Relaxed structures: HfZrS4

Sheets with different numbers of (100) layers were taken from layered HfZrS4, stacked as in the bulk. Indices refer to the conventional cell of the ordered crystal (C2/c). On the hexagonal axes of the simpler crystal in which Zr and Hf aren't told apart, (100) is of the type {0001}. Each sheet stands free in vacuum, and its atoms and in-plane lattice relaxed.

A sheet of HfZrS4 (C2/c), 1 layer, relaxed in HSE06+D3 (VASP):
12
Lattice="6.311 0 0 0 7.2874 0 0 0 15.9183" pbc="T T F"
S 5.774 0.927 6.52
S 2.641 2.748 6.525
S 5.796 4.539 6.525
S 2.618 6.361 6.52
Zr 1.578 0.915 7.959
Hf 4.733 2.736 7.959
Hf 1.578 4.552 7.959
Zr 4.733 6.373 7.959
S 3.693 0.927 9.398
S 0.515 2.748 9.393
S 3.67 4.539 9.393
S 0.537 6.361 9.398

A sheet of HfZrS4 (C2/c), 1 layer, relaxed in rVV10 (our DFT code):
12
Lattice="6.3858 0 0 0 7.383 0 0 0 15.9183" pbc="T T F"
S 5.844 0.936 6.503
S 2.67 2.782 6.506
S 5.863 4.601 6.506
S 2.651 6.447 6.503
Zr 1.596 0.925 7.959
Hf 4.789 2.771 7.959
Hf 1.596 4.612 7.959
Zr 4.789 6.458 7.959
S 3.735 0.936 9.415
S 0.523 2.782 9.412
S 3.716 4.601 9.412
S 0.542 6.447 9.415

A sheet of HfZrS4 (C2/c), 1 layer, relaxed in r2SCAN+D3(BJ) (our DFT code):
12
Lattice="6.3333 0 0 0 7.3208 0 0 0 15.9183" pbc="T T F"
S 5.794 0.931 6.52
S 2.65 2.761 6.524
S 5.816 4.56 6.524
S 2.627 6.39 6.52
Zr 1.583 0.919 7.959
Hf 4.75 2.749 7.959
Hf 1.583 4.572 7.959
Zr 4.75 6.402 7.959
S 3.706 0.931 9.398
S 0.517 2.761 9.394
S 3.684 4.56 9.394
S 0.539 6.39 9.398

A sheet of HfZrS4 (C2/c), 2 layers, relaxed in HSE06+D3 (VASP):
24
Lattice="6.3052 0 0 0 7.28 0 0 0 21.7588" pbc="T T F"
S 5.769 0.926 6.435
S 2.639 2.745 6.439
S 5.791 4.535 6.439
S 2.616 6.354 6.435
Zr 1.577 0.914 7.874
Hf 4.729 2.733 7.874
Hf 1.577 4.547 7.874
Zr 4.729 6.366 7.874
S 3.69 0.926 9.311
S 0.515 2.745 9.307
S 3.667 4.535 9.307
S 0.537 6.354 9.311
S 2.616 2.714 12.448
S 5.768 4.566 12.448
S 5.791 0.895 12.452
S 2.638 6.385 12.452
Hf 1.576 0.907 13.885
Zr 4.729 2.726 13.885
Zr 1.576 4.554 13.885
Hf 4.729 6.373 13.885
S 3.667 0.895 15.319
S 0.537 2.714 15.324
S 3.689 4.566 15.324
S 0.514 6.385 15.319

A sheet of HfZrS4 (C2/c), 2 layers, relaxed in rVV10 (our DFT code):
24
Lattice="6.3829 0 0 0 7.3797 0 0 0 21.7588" pbc="T T F"
S 5.841 0.936 6.491
S 2.669 2.781 6.495
S 5.861 4.599 6.495
S 2.65 6.444 6.491
Zr 1.596 0.925 7.949
Hf 4.788 2.77 7.948
Hf 1.597 4.61 7.948
Zr 4.788 6.455 7.949
S 3.734 0.936 9.406
S 0.523 2.781 9.403
S 3.715 4.599 9.403
S 0.542 6.444 9.406
S 5.86 0.909 12.356
S 2.649 2.754 12.352
S 5.841 4.626 12.352
S 2.668 6.47 12.356
Hf 1.595 0.92 13.811
Zr 4.787 2.765 13.81
Zr 1.595 4.615 13.81
Hf 4.787 6.46 13.811
S 3.714 0.909 15.264
S 0.542 2.754 15.267
S 3.733 4.626 15.267
S 0.522 6.47 15.264

A sheet of HfZrS4 (C2/c), 2 layers, relaxed in r2SCAN+D3(BJ) (our DFT code):
24
Lattice="6.3269 0 0 0 7.3135 0 0 0 21.7588" pbc="T T F"
S 5.789 0.929 6.502
S 2.647 2.757 6.505
S 5.81 4.556 6.505
S 2.625 6.384 6.502
Zr 1.582 0.918 7.943
Hf 4.746 2.746 7.94
Hf 1.582 4.568 7.94
Zr 4.745 6.396 7.943
S 3.703 0.93 9.381
S 0.517 2.758 9.377
S 3.68 4.555 9.377
S 0.539 6.383 9.381
S 5.81 0.899 12.382
S 2.625 2.727 12.378
S 5.788 4.587 12.378
S 2.647 6.415 12.382
Hf 1.581 0.911 13.819
Zr 4.745 2.739 13.816
Zr 1.582 4.574 13.816
Hf 4.745 6.403 13.819
S 3.68 0.899 15.254
S 0.538 2.727 15.257
S 3.702 4.586 15.257
S 0.517 6.414 15.254
